Relaxed structures from a DFT study of Ga on Y's site in Y3Al5O12 (Ia-3d)

They can include metastable forms and reference structures, such as a clean host or a free molecule. Learned potentials proposed many of the starting structures, and made any amorphous part.

A periodic cell (Al20GaO48Y11, charge -2), relaxed in HSE06:
80
Lattice="6.0052 6.0052 -6.0052 6.0052 6.0052 6.0052 6.0052 -6.0052 -6.0052" pbc="T T T"
O 11.504 0.674 -10.318
Al 9.01 -2.998 -9.003
Al 10.549 0.004 -9.014
O 13.243 2.591 -8.643
O 9.377 1.217 -8.424
Al 12.017 3.037 -7.505
O 8.414 3.344 -7.233
O 7.819 -0.363 -6.624
O 6.617 -4.201 -6.395
O 11.409 1.81 -6.381
O 12.622 4.228 -6.348
Al 6.013 -5.994 -6.005
Al 9.03 -1.502 -6.023
Al 6.02 -0.006 -6.012
Y 9.024 1.496 -6.011
Al 9.019 4.5 -6.041
Y 15.03 4.516 -6.01
O 6.617 1.785 -5.673
O 7.793 5.639 -5.598
O 10.219 -0.362 -5.38
O 13.825 6.375 -5.397
O 8.412 -2.614 -4.809
O 14.419 2.668 -4.789
O 9.627 3.377 -4.814
Y 6.023 -3.05 -4.489
Al 6.012 2.976 -4.516
Y 12.011 3.007 -4.5
O 6.387 -0.575 -4.217
O 12.358 0.627 -4.199
O 11.657 5.42 -4.222
O 9.537 7.318 -3.681
O 8.677 1.196 -3.631
O 15.383 4.796 -3.597
O 4.782 2.399 -3.381
O 7.238 3.424 -3.378
O 13.215 8.397 -3.375
Y 4.512 0.004 -3.008
Al 7.531 0.004 -3.008
Y 10.518 0.004 -3.008
Al 9.017 3.013 -3
Ga 7.51 6.007 -3.006
Al 10.484 6.01 -3.008
Y 13.519 6.009 -3.007
O 4.782 -2.391 -2.635
O 10.817 2.373 -2.642
O 13.215 3.62 -2.64
O 8.678 -1.188 -2.385
O 2.638 1.213 -2.428
O 9.534 4.703 -2.335
O 6.387 0.583 -1.799
O 11.656 6.598 -1.794
O 5.501 5.339 -1.705
Al 12.004 3.019 -1.502
Y 6.023 3.056 -1.527
Y 12.01 9.01 -1.515
O 8.412 2.623 -1.207
O 3.583 3.334 -1.212
O 9.628 8.641 -1.202
O 4.244 -0.37 -0.614
O 10.218 0.369 -0.638
O 7.793 6.379 -0.42
O 11.447 4.213 -0.331
Y 9.008 4.528 -0.055
Al 6.02 0.014 -0.004
Y 3.002 1.485 0.046
Al 9.03 1.509 0.007
Al 6.014 6.002 -0.011
Al 9.019 7.518 0.025
O 5.443 1.8 0.321
O 6.617 4.208 0.378
O 11.408 10.208 0.365
O 10.248 6.383 0.603
O 9.588 2.678 1.202
Al 5.999 2.994 1.492
O 8.643 4.8 2.418
O 4.812 3.64 2.631
Al 3.012 3 2.99
Al 9.01 3.005 2.988
Al 7.5 6.009 2.997
O 6.353 5.386 4.189

A periodic cell (Al20GaO48Y11, charge +1, net moment 1 μB), relaxed in HSE06:
80
Lattice="6.0052 6.0052 -6.0052 6.0052 6.0052 6.0052 6.0052 -6.0052 -6.0052" pbc="T T T"
O 11.493 0.684 -10.371
Al 10.544 -0.001 -8.984
Al 9.026 2.991 -9.001
O 13.197 2.287 -8.608
O 9.406 1.199 -8.387
Al 11.986 2.994 -7.492
O 8.413 3.352 -7.228
O 7.791 -0.379 -6.614
O 6.596 -4.197 -6.391
O 11.403 1.788 -6.353
O 12.606 4.207 -6.373
Al 9.014 -1.512 -6.027
Al 12.032 0.038 -5.973
Y 8.993 1.502 -5.995
Al 8.978 4.504 -6.001
Y 15.013 4.5 -6.004
Al 11.993 5.997 -6
O 6.593 1.771 -5.688
O 10.254 -0.377 -5.493
O 7.749 5.653 -5.504
O 13.805 6.351 -5.392
O 8.411 -2.64 -4.79
O 14.419 2.669 -4.771
O 9.592 3.382 -4.785
Y 6.062 -2.921 -4.526
Al 5.992 2.973 -4.533
Y 11.992 3.026 -4.496
O 6.381 -0.611 -4.222
O 12.378 0.611 -4.213
O 11.601 5.392 -4.205
O 8.685 1.153 -3.627
O 15.426 4.799 -3.571
O 9.227 7.17 -3.512
O 4.772 2.375 -3.39
O 7.209 3.39 -3.387
O 13.24 8.409 -3.398
Y 4.508 0 -2.991
Al 7.511 -0.008 -3.007
Y 10.51 -0.017 -3.034
Al 3.013 3.004 -2.992
Al 8.952 2.998 -3.022
Al 10.45 5.977 -3.001
Y 13.509 5.995 -3.008
O 4.819 -2.401 -2.658
O 10.764 2.464 -2.642
O 13.226 3.618 -2.639
Ga 7.73 6.342 -2.463
O 8.629 -1.243 -2.401
O 2.632 1.202 -2.394
O 9.163 4.903 -2.356
O 5.966 5.585 -2.013
O 6.38 0.596 -1.789
O 11.615 6.588 -1.817
Y 6.059 2.953 -1.551
Al 12 3.017 -1.516
Y 12.022 8.994 -1.524
O 8.421 2.628 -1.191
O 3.644 3.377 -1.226
O 9.616 8.637 -1.209
O 4.204 -0.373 -0.603
O 10.232 0.354 -0.614
O 7.835 6.451 -0.538
O 11.382 4.226 -0.382
Y 2.967 1.475 -0.01
Al 9.011 1.481 0
Y 9.016 4.483 0.025
Al 12.008 6.007 -0.02
Al 9.085 7.55 0.073
O 6.599 4.241 0.311
O 11.402 10.212 0.345
O 5.394 1.775 0.372
O 10.236 6.356 0.625
O 9.663 2.59 1.221
Al 6.015 3.007 1.466
O 8.653 4.779 2.374
O 4.786 3.577 2.608
Al 3.016 3.011 3.005
Al 7.521 5.996 2.986
O 6.357 5.368 4.15
Al 6.044 5.966 5.897

A periodic cell (Al20GaO48Y11, charge +3, net moment 1 μB), relaxed in HSE06:
80
Lattice="6.0052 6.0052 -6.0052 6.0052 6.0052 6.0052 6.0052 -6.0052 -6.0052" pbc="T T T"
O 11.739 0.627 -10.291
Al 10.607 0.022 -9.069
Al 9.04 -2.943 -8.996
O 13.18 2.407 -8.573
O 9.435 1.206 -8.429
Al 11.946 3.03 -7.469
O 8.464 3.336 -7.186
O 7.792 -0.35 -6.596
O 6.689 -4.285 -6.357
O 11.435 1.754 -6.379
O 12.546 4.229 -6.337
Y 14.924 4.533 -6.054
Al 8.997 -1.489 -5.983
Y 9.028 1.454 -6.032
Al 9.256 4.326 -5.998
Al 11.978 6.022 -5.947
O 6.55 1.824 -5.674
O 10.25 -0.377 -5.427
O 13.751 6.395 -5.385
O 7.668 4.86 -5.047
O 8.397 -2.647 -4.779
O 14.479 2.671 -4.784
O 9.798 3.254 -4.757
Al 5.761 3.011 -4.683
Y 5.989 -3.015 -4.502
Y 12.102 2.954 -4.478
O 6.377 -0.576 -4.214
O 12.408 0.587 -4.206
O 11.587 5.424 -4.195
O 7.351 3.96 -4.146
O 8.626 1.271 -3.581
O 15.435 4.817 -3.59
O 9.067 7.05 -3.538
O 13.227 8.421 -3.357
O 4.892 2.48 -3.313
Al 8.98 -2.96 -2.997
Y 4.502 -0.02 -3.028
Al 7.482 0.042 -2.987
Y 10.512 -0.016 -3.019
Al 10.408 5.945 -2.982
Y 13.509 6.012 -2.999
Al 9.245 2.945 -2.947
O 4.784 -2.363 -2.634
O 10.907 2.332 -2.583
O 13.273 3.625 -2.617
Ga 7.49 6.519 -2.51
O 8.614 -1.196 -2.417
O 2.681 1.25 -2.397
O 9.305 4.705 -2.375
O 5.934 5.471 -1.952
O 6.326 0.608 -1.756
O 11.582 6.59 -1.8
Y 11.991 8.986 -1.553
Al 12.099 2.987 -1.469
Y 6.008 2.954 -1.424
O 8.324 2.647 -1.286
O 9.586 8.641 -1.253
O 3.647 3.398 -1.184
O 10.117 0.422 -0.66
O 7.838 6.443 -0.615
O 4.117 -0.308 -0.525
O 11.437 4.181 -0.352
Al 11.781 0.057 -0.054
Y 3.001 1.58 -0.051
Al 8.92 1.537 -0.016
Y 9.025 4.509 -0.025
Al 6.034 6.012 0.034
Al 12.002 5.993 -0.009
Al 9.071 7.545 0.017
O 11.226 10.26 0.253
O 5.359 1.823 0.392
O 6.619 4.23 0.352
O 10.227 6.377 0.633
O 9.586 2.655 1.176
Al 6.018 3.028 1.51
O 8.636 4.797 2.423
O 4.764 3.583 2.622
Al 9.016 2.999 2.986
Al 7.532 6.023 3.04
O 6.39 5.431 4.274

A periodic cell (Al20GaO48Y11, charge +2), relaxed in DD-RSH-CAM:
80
Lattice="6.0052 6.0052 -6.0052 6.0052 6.0052 6.0052 6.0052 -6.0052 -6.0052" pbc="T T T"
O 11.677 0.648 -10.299
Al 10.599 0.025 -9.069
Al 9.054 -2.953 -9.017
O 13.173 2.387 -8.573
O 9.424 1.203 -8.449
Al 11.941 3.026 -7.477
O 8.468 3.309 -7.206
O 7.801 -0.37 -6.594
O 6.686 -4.292 -6.37
O 11.442 1.76 -6.374
O 12.539 4.219 -6.345
Al 9.002 -1.503 -5.99
Y 9.019 1.452 -6.037
Y 14.956 4.521 -6.048
Al 11.965 5.999 -5.957
Al 9.097 4.343 -5.949
O 6.547 1.807 -5.699
O 10.246 -0.384 -5.443
O 13.758 6.375 -5.416
O 7.686 4.982 -5.037
O 8.419 -2.664 -4.786
O 14.485 2.666 -4.791
O 9.761 3.246 -4.772
Al 5.916 3.066 -4.668
Y 5.988 -3.045 -4.508
Y 12.069 2.963 -4.49
O 6.38 -0.57 -4.214
O 12.4 0.577 -4.207
O 11.597 5.436 -4.194
O 7.316 4.002 -4.039
O 8.621 1.26 -3.565
O 15.427 4.816 -3.574
O 9.101 7.083 -3.473
O 4.929 2.511 -3.355
O 13.218 8.421 -3.376
Al 8.987 -2.975 -2.995
Y 4.504 -0.035 -3.039
Al 7.482 0.03 -2.99
Y 10.511 -0.005 -3.006
Al 9.2 2.983 -2.989
Al 10.42 5.946 -2.979
Y 13.512 6.011 -3
O 4.79 -2.393 -2.657
O 10.882 2.358 -2.597
O 13.266 3.594 -2.634
Ga 7.502 6.494 -2.519
O 8.619 -1.201 -2.429
O 2.695 1.241 -2.429
O 9.349 4.711 -2.355
O 5.908 5.537 -1.922
O 6.314 0.577 -1.763
O 11.595 6.568 -1.801
Y 11.999 8.979 -1.555
Y 6.014 2.951 -1.452
Al 12.091 2.974 -1.482
O 8.332 2.638 -1.29
O 3.636 3.376 -1.19
O 9.576 8.641 -1.246
O 10.143 0.408 -0.643
O 7.845 6.442 -0.62
O 4.083 -0.351 -0.496
O 11.465 4.165 -0.349
Y 2.995 1.548 -0.052
Al 11.827 0.012 -0.02
Al 8.93 1.52 -0.029
Y 9.025 4.502 -0.045
Al 6.026 6.014 0.025
Al 12.014 5.996 -0.006
Al 9.077 7.539 0.02
O 11.253 10.241 0.237
O 6.595 4.224 0.337
O 5.372 1.814 0.372
O 10.224 6.355 0.607
O 9.556 2.655 1.161
Al 6.011 3.019 1.497
O 8.635 4.796 2.428
O 4.767 3.565 2.615
Al 9.005 2.998 2.99
Al 7.532 6.019 3.029
O 6.394 5.444 4.258

A periodic cell (Al20GaO48Y11, charge +1, net moment 1 μB), relaxed in DD-RSH-CAM:
80
Lattice="6.0052 6.0052 -6.0052 6.0052 6.0052 6.0052 6.0052 -6.0052 -6.0052" pbc="T T T"
O 11.809 0.669 -10.188
Al 10.607 0.029 -9.063
Al 9.017 -2.981 -9.003
O 13.183 2.455 -8.56
O 9.422 1.201 -8.451
Al 11.94 3.069 -7.474
O 8.439 3.325 -7.236
O 7.796 -0.367 -6.602
O 6.617 -4.194 -6.396
O 11.418 1.795 -6.383
O 12.585 4.238 -6.347
Al 9.002 -1.514 -6.01
Al 12.014 0.017 -5.994
Y 9.02 1.491 -6.035
Al 9.03 4.484 -6.037
Y 15.018 4.534 -5.996
Al 6.059 6.01 -5.995
Al 11.984 6.011 -5.986
O 6.55 1.774 -5.702
O 7.8 5.606 -5.606
O 10.236 -0.372 -5.468
O 13.792 6.375 -5.399
O 8.42 -2.659 -4.786
O 14.448 2.667 -4.792
O 9.639 3.357 -4.812
Al 5.877 2.929 -4.601
Y 6.005 -3 -4.528
Y 12.024 3.013 -4.51
O 6.361 -0.573 -4.22
O 12.387 0.594 -4.241
O 11.578 5.44 -4.202
O 8.626 1.243 -3.598
O 15.444 4.818 -3.596
O 7.274 3.303 -3.489
O 4.795 2.413 -3.357
O 9.104 7.125 -3.429
O 13.222 8.422 -3.383
Al 9.006 -2.961 -2.994
Y 4.489 -0.018 -3.001
Al 7.491 0.018 -3.01
Y 10.515 0.008 -3.004
Al 9.125 3.003 -2.983
Al 10.397 5.954 -2.979
Y 13.504 6.012 -3.007
O 4.787 -2.382 -2.66
O 13.236 3.624 -2.657
O 10.837 2.405 -2.64
Ga 7.437 6.565 -2.573
O 8.646 -1.184 -2.432
O 2.628 1.217 -2.422
O 9.282 4.735 -2.38
O 5.898 5.503 -1.919
O 6.367 0.615 -1.792
O 11.592 6.571 -1.818
Y 6.003 2.94 -1.468
Al 12.041 3.022 -1.51
Y 12.024 9.032 -1.537
O 8.411 2.612 -1.217
O 3.617 3.376 -1.219
O 9.611 8.69 -1.209
O 7.819 6.468 -0.654
O 4.229 -0.366 -0.611
O 10.234 0.373 -0.553
O 11.412 4.21 -0.375
Y 2.931 1.46 -0.033
Al 9.006 1.502 0.01
Y 9.003 4.504 -0.045
Al 11.994 5.995 -0.032
Al 9.051 7.553 0.008
O 6.595 4.227 0.331
O 5.393 1.799 0.372
O 11.411 10.231 0.369
O 10.203 6.373 0.589
O 9.605 2.654 1.196
Al 6.01 3.011 1.485
O 8.632 4.797 2.401
O 4.776 3.553 2.614
Al 9.013 3.002 2.982
Al 7.503 6.005 2.995
O 6.324 5.402 4.162

A periodic cell (Al20GaO48Y11, charge -1, net moment 1 μB), relaxed in DD-RSH-CAM:
80
Lattice="6.0052 6.0052 -6.0052 6.0052 6.0052 6.0052 6.0052 -6.0052 -6.0052" pbc="T T T"
O 11.593 0.684 -10.28
Al 9.009 -2.992 -9.002
Al 10.559 0.025 -9.039
O 13.222 2.422 -8.58
O 9.379 1.214 -8.443
Al 11.984 3.04 -7.483
O 8.434 3.341 -7.234
O 7.801 -0.363 -6.599
O 6.596 -4.187 -6.401
O 11.403 1.819 -6.359
O 12.599 4.231 -6.355
Al 9.002 -1.509 -6.009
Al 11.992 0.013 -6.005
Y 9.003 1.502 -5.999
Al 9.009 4.507 -6.041
Y 15.032 4.527 -5.994
Al 6.03 6.014 -5.992
O 6.579 1.788 -5.682
O 7.792 5.651 -5.644
O 10.214 -0.371 -5.425
O 13.809 6.375 -5.404
O 8.405 -2.635 -4.787
O 14.425 2.666 -4.792
O 9.597 3.385 -4.811
Y 5.996 -3.042 -4.512
Al 6.005 2.981 -4.516
Y 11.989 3.027 -4.499
O 6.367 -0.562 -4.216
O 12.378 0.598 -4.229
O 11.626 5.436 -4.214
O 8.681 1.18 -3.623
O 15.398 4.809 -3.587
O 9.354 7.243 -3.547
O 4.771 2.413 -3.382
O 7.221 3.378 -3.372
O 13.218 8.429 -3.38
Y 4.505 0.014 -3.003
Al 7.515 0.013 -3.014
Y 10.507 0.007 -3.012
Al 8.984 3.03 -3.008
Al 10.457 5.988 -2.993
Y 13.512 6.017 -3.007
O 10.809 2.407 -2.652
O 4.802 -2.403 -2.646
O 13.213 3.618 -2.65
Ga 7.5 6.394 -2.637
O 8.64 -1.213 -2.418
O 2.627 1.218 -2.427
O 9.437 4.739 -2.332
O 6.381 0.59 -1.8
O 5.656 5.476 -1.779
O 11.639 6.585 -1.804
Y 6.033 3.039 -1.539
Al 12.002 3.023 -1.513
Y 12.017 9.028 -1.515
O 8.416 2.62 -1.199
O 3.579 3.363 -1.211
O 9.614 8.67 -1.198
O 4.238 -0.364 -0.605
O 10.212 0.366 -0.606
O 7.795 6.446 -0.593
O 11.434 4.212 -0.345
Y 9.016 4.51 -0.059
Al 6.004 0.021 -0.005
Y 2.976 1.477 0.022
Al 9.016 1.505 0.007
Al 12.008 6.006 -0.011
Al 9.033 7.543 0.021
O 5.428 1.807 0.346
O 6.608 4.235 0.353
O 11.421 10.217 0.367
O 10.211 6.376 0.584
O 9.586 2.673 1.195
Al 6.011 3.013 1.48
O 8.647 4.807 2.427
O 4.799 3.596 2.619
Al 3.023 3.018 3.001
Al 9.011 3.007 2.989
Al 7.498 6.008 3.002
O 6.33 5.4 4.168

A periodic cell (Al20GaO48Y11, charge -2), relaxed in DD-RSH-CAM:
80
Lattice="6.0052 6.0052 -6.0052 6.0052 6.0052 6.0052 6.0052 -6.0052 -6.0052" pbc="T T T"
O 11.499 0.659 -10.316
Al 9.009 -2.998 -9.003
Al 10.54 0.004 -9.014
O 13.241 2.62 -8.645
O 9.371 1.216 -8.437
Al 12.017 3.042 -7.505
O 8.429 3.341 -7.232
O 7.822 -0.362 -6.61
O 6.601 -4.199 -6.39
O 11.422 1.815 -6.38
O 12.607 4.227 -6.345
Al 6.012 -5.995 -6.007
Al 9.029 -1.502 -6.021
Al 6.021 -0.007 -6.012
Y 9.023 1.495 -6.01
Al 9.019 4.501 -6.046
Y 15.029 4.516 -6.01
O 6.603 1.786 -5.676
O 7.795 5.641 -5.626
O 10.215 -0.36 -5.391
O 13.827 6.374 -5.411
O 8.428 -2.619 -4.811
O 14.433 2.672 -4.789
O 9.613 3.376 -4.819
Y 6.021 -3.053 -4.49
Al 6.012 2.971 -4.516
Y 12.012 3.007 -4.498
O 6.385 -0.559 -4.215
O 12.354 0.614 -4.195
O 11.663 5.433 -4.221
O 9.541 7.316 -3.666
O 8.681 1.192 -3.618
O 15.376 4.796 -3.584
O 4.783 2.413 -3.378
O 7.236 3.395 -3.376
O 13.213 8.411 -3.373
Y 4.512 0.004 -3.009
Al 7.532 0.004 -3.008
Y 10.518 0.004 -3.008
Al 9.019 3.012 -3.001
Ga 7.508 6.007 -3.006
Al 10.494 6.009 -3.008
Y 13.518 6.009 -3.007
O 4.783 -2.405 -2.638
O 10.821 2.384 -2.644
O 13.213 3.606 -2.642
O 8.681 -1.184 -2.398
O 2.64 1.211 -2.444
O 9.538 4.704 -2.351
O 6.385 0.567 -1.801
O 11.663 6.585 -1.795
O 5.497 5.355 -1.707
Al 12.006 3.017 -1.502
Y 6.02 3.059 -1.527
Y 12.012 9.011 -1.516
O 8.428 2.628 -1.205
O 3.568 3.335 -1.209
O 9.614 8.642 -1.197
O 4.243 -0.366 -0.6
O 10.214 0.367 -0.626
O 7.795 6.377 -0.391
O 11.462 4.21 -0.332
Y 9.012 4.529 -0.058
Al 6.021 0.014 -0.004
Y 3.005 1.485 0.05
Al 9.028 1.509 0.005
Al 6.013 6.003 -0.009
Al 9.019 7.518 0.03
O 5.457 1.802 0.322
O 6.602 4.206 0.373
O 11.422 10.203 0.364
O 10.248 6.38 0.589
O 9.573 2.678 1.199
Al 6.001 2.996 1.492
O 8.645 4.801 2.434
O 4.816 3.629 2.634
Al 3.013 3.002 2.991
Al 9.009 3.005 2.987
Al 7.499 6.009 2.997
O 6.349 5.398 4.185

A periodic cell (Al20GaO48Y11, charge +1, net moment 1 μB), relaxed in DD-RSH-CAM:
80
Lattice="6.0052 6.0052 -6.0052 6.0052 6.0052 6.0052 6.0052 -6.0052 -6.0052" pbc="T T T"
O 11.5 0.67 -10.354
Al 10.544 -0.006 -8.96
Al 9.024 2.99 -9.008
O 13.196 2.298 -8.598
O 9.402 1.192 -8.403
Al 11.985 2.994 -7.489
O 8.43 3.344 -7.232
O 7.794 -0.377 -6.603
O 6.58 -4.193 -6.394
O 12.593 4.207 -6.369
O 11.415 1.791 -6.348
Al 9.008 -1.517 -6.024
Al 12.031 0.041 -5.965
Y 8.991 1.5 -5.996
Al 8.985 4.504 -6.019
Y 15.026 4.504 -6.003
Al 11.997 5.999 -6.005
O 6.579 1.769 -5.691
O 7.758 5.653 -5.572
O 10.251 -0.381 -5.512
O 13.812 6.346 -5.406
O 8.415 -2.649 -4.79
O 14.441 2.677 -4.769
O 9.574 3.383 -4.794
Y 6.053 -2.917 -4.527
Al 5.994 2.968 -4.531
Y 11.987 3.033 -4.498
O 6.379 -0.605 -4.22
O 12.373 0.596 -4.213
O 11.594 5.409 -4.204
O 8.69 1.145 -3.62
O 15.427 4.805 -3.544
O 9.218 7.17 -3.482
O 4.775 2.388 -3.383
O 7.21 3.355 -3.384
O 13.233 8.419 -3.394
Y 4.509 -0.001 -2.992
Al 7.514 -0.011 -3.011
Y 10.503 -0.027 -3.037
Al 3.014 3.006 -2.99
Al 8.948 2.995 -3.028
Al 10.442 5.977 -2.995
Y 13.501 5.993 -3.011
O 4.821 -2.416 -2.657
O 10.764 2.484 -2.648
O 13.219 3.607 -2.646
O 8.631 -1.245 -2.417
O 2.63 1.2 -2.412
O 9.156 4.912 -2.352
Ga 7.744 6.372 -2.413
O 5.976 5.618 -2.011
O 6.384 0.585 -1.798
O 11.615 6.575 -1.819
Y 6.068 2.94 -1.548
Al 11.998 3.02 -1.519
Y 12.018 8.99 -1.528
O 8.431 2.625 -1.194
O 3.621 3.372 -1.22
O 9.606 8.641 -1.201
O 4.212 -0.37 -0.595
O 10.235 0.352 -0.599
O 7.842 6.462 -0.516
O 11.399 4.227 -0.381
Y 2.958 1.472 -0.025
Al 9.017 1.484 0
Y 9.017 4.481 0.029
Al 12.008 6.007 -0.021
Al 9.092 7.556 0.082
O 6.588 4.24 0.311
O 11.43 10.205 0.337
O 5.415 1.776 0.366
O 10.237 6.357 0.614
O 9.634 2.606 1.214
Al 6.017 3.005 1.465
O 8.651 4.786 2.393
O 4.784 3.556 2.605
Al 3.017 3.009 3.008
Al 7.514 5.997 2.985
O 6.346 5.384 4.146
Al 6.052 5.962 5.881

A periodic cell (Al20GaO48Y11, charge +3, net moment 1 μB), relaxed in DD-RSH-CAM:
80
Lattice="6.0052 6.0052 -6.0052 6.0052 6.0052 6.0052 6.0052 -6.0052 -6.0052" pbc="T T T"
O 11.7 0.629 -10.319
Al 10.603 0.029 -9.079
Al 9.042 -2.936 -8.999
O 13.175 2.415 -8.572
O 9.435 1.212 -8.446
Al 11.945 3.035 -7.471
O 8.492 3.328 -7.178
O 7.797 -0.35 -6.583
O 6.679 -4.28 -6.364
O 11.453 1.757 -6.38
O 12.529 4.226 -6.332
Y 14.921 4.533 -6.063
Al 8.996 -1.489 -5.981
Y 9.033 1.442 -6.034
Al 9.265 4.31 -5.988
Al 11.975 6.018 -5.941
O 6.523 1.831 -5.683
O 10.251 -0.379 -5.445
O 13.748 6.389 -5.395
O 7.672 4.834 -5.048
O 8.418 -2.658 -4.782
O 14.494 2.675 -4.788
Al 5.752 3.022 -4.7
O 9.793 3.24 -4.749
Y 5.99 -3.023 -4.504
Y 12.105 2.944 -4.48
O 6.375 -0.558 -4.207
O 12.41 0.575 -4.206
O 7.346 3.959 -4.172
O 11.59 5.438 -4.19
O 8.632 1.271 -3.557
O 15.433 4.82 -3.577
O 9.065 7.044 -3.487
O 13.222 8.435 -3.355
O 4.9 2.51 -3.321
Al 8.982 -2.955 -2.996
Y 4.503 -0.026 -3.034
Al 7.482 0.043 -2.985
Y 10.509 -0.027 -3.034
Al 10.412 5.934 -2.974
Y 13.512 6.016 -2.996
Al 9.273 2.932 -2.93
O 4.788 -2.379 -2.64
O 10.925 2.329 -2.58
O 13.275 3.615 -2.624
Ga 7.492 6.553 -2.475
O 8.612 -1.196 -2.428
O 2.685 1.252 -2.409
O 9.344 4.677 -2.372
O 5.937 5.522 -1.958
O 6.322 0.596 -1.754
O 11.583 6.572 -1.795
Y 11.987 8.982 -1.561
Al 12.107 2.994 -1.471
Y 6.009 2.941 -1.425
O 8.335 2.642 -1.28
O 3.633 3.393 -1.18
O 9.568 8.64 -1.25
O 10.099 0.426 -0.664
O 7.844 6.444 -0.607
O 4.108 -0.314 -0.495
O 11.459 4.178 -0.344
Al 11.752 0.075 -0.068
Y 2.999 1.58 -0.063
Al 8.913 1.534 -0.009
Y 9.025 4.508 -0.033
Al 6.033 6.013 0.039
Al 12.008 5.997 -0.002
Al 9.072 7.543 0.022
O 11.23 10.268 0.239
O 6.599 4.227 0.34
O 5.374 1.827 0.388
O 10.224 6.37 0.617
O 9.564 2.662 1.173
Al 6.018 3.031 1.51
O 8.639 4.803 2.442
O 4.764 3.566 2.621
Al 9.011 3.006 2.991
Al 7.532 6.025 3.041
O 6.381 5.455 4.271

A periodic cell (Al20GaO48Y11), relaxed in HSE06:
80
Lattice="6.0052 6.0052 -6.0052 6.0052 6.0052 6.0052 6.0052 -6.0052 -6.0052" pbc="T T T"
O 11.791 0.659 -10.211
Al 10.608 0.028 -9.062
Al 9.022 -2.987 -9.011
O 13.193 2.415 -8.562
O 9.421 1.2 -8.439
Al 11.951 3.057 -7.476
O 8.426 3.332 -7.245
O 7.791 -0.374 -6.62
O 6.612 -4.19 -6.407
O 11.393 1.809 -6.364
O 12.605 4.236 -6.352
Al 9.003 -1.517 -6.02
Al 12.01 0.021 -5.993
Y 8.997 1.497 -6.01
Al 9.019 4.491 -6.043
Y 15.033 4.518 -5.995
Al 6.054 5.998 -5.994
O 6.588 1.777 -5.69
O 7.807 5.632 -5.6
O 10.238 -0.382 -5.464
O 13.801 6.367 -5.383
O 8.406 -2.654 -4.789
O 14.417 2.665 -4.788
O 9.612 3.375 -4.808
Y 6.013 -3.011 -4.523
Al 5.997 2.979 -4.53
Y 11.99 3.024 -4.501
O 6.376 -0.597 -4.228
O 12.382 0.61 -4.23
O 11.583 5.423 -4.206
O 8.68 1.178 -3.642
O 15.439 4.816 -3.602
O 9.132 7.135 -3.48
O 4.771 2.385 -3.392
O 7.208 3.425 -3.39
O 13.228 8.409 -3.392
Al 9.008 -2.974 -2.994
Y 4.506 0.008 -3.011
Al 7.51 0.012 -3.021
Y 10.511 0.016 -3.005
Al 8.962 3.026 -3.023
Al 10.403 5.961 -2.987
Y 13.511 6.018 -3.005
O 4.795 -2.377 -2.66
O 13.222 3.638 -2.655
O 10.787 2.424 -2.648
Ga 7.487 6.46 -2.585
O 8.641 -1.208 -2.405
O 2.623 1.217 -2.405
O 9.256 4.79 -2.352
O 5.867 5.537 -1.88
O 6.385 0.612 -1.799
O 11.594 6.591 -1.819
Y 6.05 2.987 -1.552
Al 12.007 3.022 -1.521
Y 12.022 9.017 -1.519
O 8.399 2.606 -1.202
O 3.624 3.382 -1.232
O 9.626 8.666 -1.21
O 4.238 -0.374 -0.633
O 10.236 0.368 -0.576
O 7.823 6.463 -0.621
O 11.396 4.216 -0.374
Al 5.991 0.013 0.003
Y 2.959 1.465 -0.03
Al 9.012 1.496 0.01
Y 9 4.495 -0.035
Al 12 6.003 -0.022
Al 9.062 7.549 0.031
O 6.609 4.232 0.333
O 5.381 1.786 0.366
O 11.409 10.22 0.36
O 10.214 6.36 0.606
O 9.628 2.643 1.201
Al 6.011 3.004 1.471
O 8.639 4.796 2.391
O 4.774 3.556 2.607
Al 9.017 2.997 2.985
Al 7.501 6 3
O 6.332 5.381 4.167

A periodic cell (Al20GaO48Y11, charge -1, net moment 1 μB), relaxed in HSE06:
80
Lattice="6.0052 6.0052 -6.0052 6.0052 6.0052 6.0052 6.0052 -6.0052 -6.0052" pbc="T T T"
O 11.658 0.576 -10.236
Al 10.563 -0.016 -8.986
O 13.224 2.569 -8.635
O 9.393 1.197 -8.409
Al 12.007 3.017 -7.495
O 8.402 3.341 -7.219
O 7.802 -0.371 -6.618
O 6.621 -4.231 -6.367
O 11.404 1.79 -6.371
O 12.601 4.216 -6.335
Al 9.016 -1.507 -6.013
Al 6.004 -0.019 -6.002
Y 9.023 1.483 -6.014
Al 9.024 4.474 -6.02
Y 15.01 4.501 -6.005
Al 12.006 6.001 -5.993
O 6.611 1.775 -5.652
O 10.221 -0.371 -5.397
O 7.79 5.582 -5.422
O 13.804 6.366 -5.393
O 8.404 -2.625 -4.803
O 14.422 2.658 -4.777
O 9.624 3.347 -4.8
Y 6.029 -3.042 -4.468
Al 5.988 2.973 -4.52
Y 12.013 2.988 -4.493
O 6.38 -0.604 -4.209
O 12.345 0.614 -4.181
O 11.631 5.408 -4.2
O 9.4 7.248 -3.667
O 8.644 1.203 -3.607
O 15.392 4.793 -3.585
O 4.798 2.39 -3.36
O 7.223 3.572 -3.41
O 13.216 8.38 -3.359
Ga 7.502 5.706 -3.276
Y 4.503 -0.015 -3.002
Al 7.513 -0.015 -2.992
Y 10.509 -0.011 -2.998
Al 3.007 3 -2.991
Al 9.016 2.988 -3.001
Al 10.454 6.015 -3.005
Y 13.511 5.994 -2.999
Al 8.983 8.977 -2.996
Al 15.014 8.996 -3.006
O 4.771 -2.399 -2.623
O 10.798 2.396 -2.62
O 13.219 3.6 -2.627
O 8.673 -1.193 -2.374
O 2.639 1.202 -2.409
O 9.357 4.765 -2.412
O 6.369 0.58 -1.786
O 5.622 5.328 -1.753
O 11.625 6.588 -1.79
Y 6.009 3.029 -1.495
Al 12.013 2.996 -1.485
Y 11.995 8.986 -1.506
O 8.393 2.625 -1.214
O 3.598 3.34 -1.203
O 9.615 8.628 -1.198
O 4.21 -0.373 -0.598
O 10.22 0.368 -0.594
O 7.795 6.363 -0.419
O 11.415 4.202 -0.349
Y 2.999 1.491 0.044
Al 9.005 1.503 0.008
Y 8.984 4.525 -0.023
Al 6.031 5.998 -0.016
Al 9.012 7.504 0.028
Al 12.003 11.998 0.001
O 5.411 1.785 0.352
O 6.608 4.19 0.391
O 11.393 10.198 0.359
O 10.242 6.37 0.619
O 9.603 2.639 1.214
Al 5.997 2.981 1.51
O 8.632 4.784 2.412
O 4.793 3.601 2.646
Al 7.5 6.001 3.003
O 6.369 5.387 4.22
